Relaxed structures: HfTaTe4

In HfTaTe4, a fraction x of the Ta atoms was replaced by Nb. Every composition used one cell of 12 atoms with 2 of these sites, and the atoms and the lattice relaxed.

HfTaTe4 (P2/m), relaxed in r2SCAN+D3(BJ) (VASP):
{"group": "P2/m", "cell": {"a": 6.616, "b": 3.813, "c": 6.782, "beta": 90.01}, "sites": [["Hf", "1a", 0, 0, 0], ["Ta", "1e", 0.5, 0.5, 0], ["Te", "2m", 0.3383, 0, 0.7397], ["Te", "2n", 0.1724, 0.5, 0.2639]]}

Hf2TaNbTe8 (C2/m), relaxed in rev-vdW-DF2 (VASP):
{"group": "C2/m", "cell": {"a": 13.135, "b": 7.578, "c": 9.394, "beta": 134.3}, "sites": [["Hf", "4e", 0.25, 0.25, 0], ["Nb", "2b", 0, 0.5, 0], ["Ta", "2a", 0, 0, 0], ["Te", "4i", 0.1999, 0, 0.7284], ["Te", "4i", 0.2007, 0.5, 0.7289], ["Te", "8j", 0.0527, 0.2492, 0.2678]]}

HfNbTe4 (P2/m), relaxed in r2SCAN+D3(BJ) (VASP):
{"group": "P2/m", "cell": {"a": 6.602, "b": 3.806, "c": 6.761, "beta": 90.01}, "sites": [["Hf", "1a", 0, 0, 0], ["Nb", "1e", 0.5, 0.5, 0], ["Te", "2m", 0.3373, 0, 0.2631], ["Te", "2n", 0.1709, 0.5, 0.734]]}
